Relaxed structures: TaRu

In TaRu, every Ta atom was replaced by Mo or W. Each began in the structure of TaRu, and the atoms and the lattice relaxed within its symmetry.

TaRu (P4/mmm), unstable to distortion according to a learned potential, relaxed in r2SCAN+rVV10 (VASP):
{"group": "P4/mmm", "cell": {"a": 3.043, "c": 3.39}, "sites": [["Ru", "1d", 0.5, 0.5, 0.5], ["Ta", "1a", 0, 0, 0]]}

MoRu (P4/mmm), relaxed in r2SCAN+rVV10 (VASP):
{"group": "P4/mmm", "cell": {"a": 2.759, "c": 3.82}, "sites": [["Mo", "1a", 0, 0, 0], ["Ru", "1d", 0.5, 0.5, 0.5]]}

WRu (P4/mmm), relaxed in r2SCAN+rVV10 (VASP):
{"group": "P4/mmm", "cell": {"a": 2.775, "c": 3.821}, "sites": [["Ru", "1d", 0.5, 0.5, 0.5], ["W", "1a", 0, 0, 0]]}

MoRu (P4/mmm), held on the lattice of TaRu, relaxed in PBE (VASP):
{"group": "P4/mmm", "cell": {"a": 3.056, "c": 3.425}, "sites": [["Mo", "1a", 0, 0, 0], ["Ru", "1d", 0.5, 0.5, 0.5]]}

MoRu (P4/mmm), held on the lattice of TaRu, relaxed in r2SCAN+rVV10 (VASP):
{"group": "P4/mmm", "cell": {"a": 3.043, "c": 3.39}, "sites": [["Mo", "1a", 0, 0, 0], ["Ru", "1d", 0.5, 0.5, 0.5]]}
